Relaxed structures: In2GaAlAs4

In In2GaAlAs4, one Al atom in 4 was replaced by Si or Zn. All runs used one cell of 32 atoms, in which the atoms and the lattice relaxed.

Si substituting for Al in In2GaAlAs4 (P3m1), 1 in 4, relaxed in r2SCAN (VASP):
{"group": "P3m1", "cell": {"a": 8.336, "c": 13.64}, "sites": [["Al", "3d", 0.5015, 0.0029, 0.4921], ["As", "1a", 0, 0, 0.3173], ["As", "1a", 0, 0, 0.8138], ["As", "1c", "2/3", "1/3", 0.0753], ["As", "1c", "2/3", "1/3", 0.5491], ["As", "3d", 0.0012, 0.5006, 0.8131], ["As", "3d", 0.1651, 0.3301, 0.5463], ["As", "3d", 0.1661, 0.3323, 0.0789], ["As", "3d", 0.5006, 0.0012, 0.3123], ["Ga", "1c", "2/3", "1/3", 0.2552], ["Ga", "3d", 0.1677, 0.3355, 0.2597], ["In", "1a", 0, 0, 0.0068], ["In", "1c", "2/3", "1/3", 0.7434], ["In", "3d", 0.0015, 0.5008, 0.007], ["In", "3d", 0.1661, 0.3322, 0.7417], ["Si", "1a", 0, 0, 0.494]]}

Si substituting for Al in In2GaAlAs4 (P3m1), 1 in 4, relaxed in PBEsol (VASP):
{"group": "P3m1", "cell": {"a": 8.321, "c": 13.598}, "sites": [["Al", "3d", 0.5016, 0.0033, 0.4924], ["As", "1a", 0, 0, 0.3169], ["As", "1a", 0, 0, 0.8139], ["As", "1c", "2/3", "1/3", 0.0747], ["As", "1c", "2/3", "1/3", 0.5497], ["As", "3d", 0.0015, 0.5008, 0.813], ["As", "3d", 0.1645, 0.3291, 0.5463], ["As", "3d", 0.1661, 0.3322, 0.0788], ["As", "3d", 0.5007, 0.0014, 0.3118], ["Ga", "1c", "2/3", "1/3", 0.2551], ["Ga", "3d", 0.1677, 0.3354, 0.2601], ["In", "1a", 0, 0, 0.0068], ["In", "1c", "2/3", "1/3", 0.7439], ["In", "3d", 0.0018, 0.5009, 0.0069], ["In", "3d", 0.166, 0.3319, 0.7417], ["Si", "1a", 0, 0, 0.4942]]}

Zn substituting for Al in In2GaAlAs4 (P3m1), 1 in 4, relaxed in r2SCAN (VASP):
{"group": "P3m1", "cell": {"a": 8.273, "c": 13.767}, "sites": [["Al", "3d", 0.0047, 0.5023, 0.496], ["As", "1a", 0, 0, 0.3158], ["As", "1a", 0, 0, 0.8131], ["As", "1c", "2/3", "1/3", 0.0799], ["As", "1c", "2/3", "1/3", 0.5475], ["As", "3d", 0.0012, 0.5006, 0.3149], ["As", "3d", 0.1661, 0.3322, 0.5483], ["As", "3d", 0.1667, 0.3335, 0.078], ["As", "3d", 0.5002, 0.0003, 0.8147], ["Ga", "1c", "2/3", "1/3", 0.2595], ["Ga", "3d", 0.1648, 0.3295, 0.2573], ["In", "1a", 0, 0, 0.0036], ["In", "1c", "2/3", "1/3", 0.7388], ["In", "3d", 0.1675, 0.3349, 0.7378], ["In", "3d", 0.5004, 0.0008, 0.0048], ["Zn", "1a", 0, 0, 0.4946]]}

Zn substituting for Al in In2GaAlAs4 (P3m1), 1 in 4, relaxed in PBEsol (VASP):
{"group": "P3m1", "cell": {"a": 8.255, "c": 13.726}, "sites": [["Al", "3d", 0.005, 0.5025, 0.4964], ["As", "1a", 0, 0, 0.3163], ["As", "1a", 0, 0, 0.813], ["As", "1c", "2/3", "1/3", 0.0799], ["As", "1c", "2/3", "1/3", 0.5473], ["As", "3d", 0.0013, 0.5007, 0.3147], ["As", "3d", 0.1651, 0.3302, 0.5481], ["As", "3d", 0.1667, 0.3333, 0.078], ["As", "3d", 0.5002, 0.0003, 0.8145], ["Ga", "1c", "2/3", "1/3", 0.2599], ["Ga", "3d", 0.1648, 0.3296, 0.2576], ["In", "1a", 0, 0, 0.0033], ["In", "1c", "2/3", "1/3", 0.7385], ["In", "3d", 0.1675, 0.3349, 0.7376], ["In", "3d", 0.5004, 0.0008, 0.0047], ["Zn", "1a", 0, 0, 0.4947]]}
